Crystal record: Cd2ScZn (F-43m)

Cd2ScZn was built from Mg2ScZn (F-43m) by replacing Mg by Cd.

Structure relaxed by r2SCAN in our DFT code. Relaxed separately: PBEsol (our DFT code).

Computing times, on virtual CPUs of a shared AMD EPYC server
Method | k-points | One run
r2SCAN (our DFT code) | 10×10×10 | 31 s on 1 CPU
PBEsol (our DFT code) | 10×10×10 | 18 s on 1 CPU
MS2 (GPAW) | 10×10×10 | not given
HSE06 (our DFT code) | 8×8×8 | 29 s on 4 CPUs
HISS+SOC (our DFT code) | 8×8×8 | 1.9 min on 16 CPUs
One run is the wall time to compute the 4-atom cell from scratch, at fixed geometry with those k-points, plus any analysis of its bands, orbitals and charges, which differs between methods.

The plasma energy is the unscreened one, from the bands' slopes on the Fermi surface, which was sampled on a fine grid of its own, and not on the k-mesh. It is not the plasmon's energy, which is shifted by transitions between bands. Among metals that have been measured, Drude fits to optical data mostly come within 10% of such values for simple and noble metals. They are up to about 40% lower for transition metals and their compounds, and lower still for strongly correlated ones. The resistivity is only the part that phonons cause in a perfect, ordered crystal, by the Boltzmann equation with harmonic phonons and no thermal expansion. ABINIT's is scaled to our DFT code's PBEsol plasma energy. In tests, half of 74 compounds measured 1.1 to 2 times r2SCAN's value, or 1.2 to 2.1 times PBEsol's, in part from their defects. A quarter measured more, carbides often several times as much, and a few about a third less than was computed.

The crystal is cubic (F-43m). Its primitive cell in extended XYZ format, in Å:
4
Lattice="0 3.371 3.371 3.371 0 3.371 3.371 3.371 0" pbc="T T T"
Cd 3.371 3.371 3.371
Cd 5.057 5.057 5.057
Sc 0 0 0
Zn 1.686 1.686 1.686

Property | r2SCAN | PBEsol
Formation energy (eV/atom) | −0.228 | −0.239
Volume per atom (Å³) | 19.15 | 18.62
Resistivity from phonons at 300 K (mean over directions), in μΩ cm | 14.5 | 14.1
Drude plasma energy (mean over directions), in eV | 5.26 | 5.16

It has no band gap in r2SCAN. It has none in HSE06 or HISS+SOC either. In ABINIT, PBEsol gives a resistivity from phonons at 300 K (mean over directions) of 15.3 μΩ cm (while in our DFT code it gives 14.1 μΩ cm).

At 0 K, r2SCAN finds no imaginary vibration in a supercell of 108 atoms.